Computed properties of KMnCl3 (P4/mbm)

The starting structure is a calculated one from the Materials Cloud three-dimensional crystals database, as copied in the data set Massive Atomic Diversity.

Method
r2SCAN: meta-GGA DFT (VASP), gave the structure
G0W0@HSE06: many-body GW (VASP), at the r2SCAN geometry
PBEsol: plane-wave DFT (VASP), relaxed for itself

Computing times, on virtual CPUs of a shared AMD EPYC server
Method | k-points | One run
r2SCAN (VASP) | 4×4×5 | not given
r2SCAN (GPAW) | 4×4×5 | 18 min on 8 CPUs
PBEsol (VASP) | 4×4×5 | not given
r2SCAN+rVV10 (VASP) | 4×4×5 | not given
HSE06 (Quantum ESPRESSO) | 2×2×3 | not given
DD-r2SCANH (VASP) | 2×2×3 | not given
G0W0@HSE06 (VASP) | 2×2×2 | not given
evGW0@r2SCAN (VASP) | 2×2×2 | not given
PBEsol+DMFT (w2dynamics) | 8×6×6 | not given
One run is the wall time to compute the 10-atom cell from scratch, at fixed geometry with those k-points, plus any analysis of its bands, orbitals and charges, which differs between methods. One run of DD-r2SCANH (VASP) leaves out the run for its permittivity. DMFT's k-points and times are for primitive cells, which can have fewer atoms, and one run covers its bands and all the iterations of its loop.

The G0W0@HSE06 gap is rough, as its basis and k-mesh aren't fully converged. The formation energy's elemental references include antiferromagnetic fcc Mn. Bulk KMnCl3 was computed with parallel spins. At its relaxed geometry under PBEsol, one antiparallel start ends about 120 meV per magnetic atom lower, so the moment, gap and stability given are not the ground state's.

Structure
Tetragonal, P4/mbm (No. 127), with a = 6.955 Å, c = 5.117 Å
Cl 2b (0, 0, 1/2), 4g (0.304, 0.196, 0)
K 2c (0, 1/2, 1/2)
Mn 2a (0, 0, 0)

Properties
Property | r2SCAN | G0W0@HSE06 | PBEsol
Band gap (eV) | 2.38 | 5.16 | 0.87
Formation energy (eV/atom) | −1.878 | n/a | −1.441
Spin moment per atom (μB) | 1.00 | n/a | 1.00
Volume per atom (Å³) | 24.76 | n/a | 23.91
Bulk modulus (GPa) | 37 | n/a | 37

In r2SCAN the valence edge is mainly Mn d and Cl p; the conduction edge is mainly Mn d. The self-consistent evGW0@r2SCAN in the program VASP gives a band gap of 4.86 eV. Dynamical mean-field theory (PBEsol+DMFT in w2dynamics; U = 6.8 eV and J = 0.76 eV on Mn d; a static U of 4 eV on Cl p) describes the paramagnet at 600 K. Such results depend on U and J, and a gap is typically 0.6 eV off. The paramagnet is an insulator, whose gap is set by a wide band with few states. It has a gap of about 4.6 eV and unscreened d moments of up to 4.9 μB.

Stability
At 0 K, the machine-learned potential PET-OMat-S finds it unstable, with imaginary vibration in a supercell of 80 atoms (down to 39i cm⁻¹).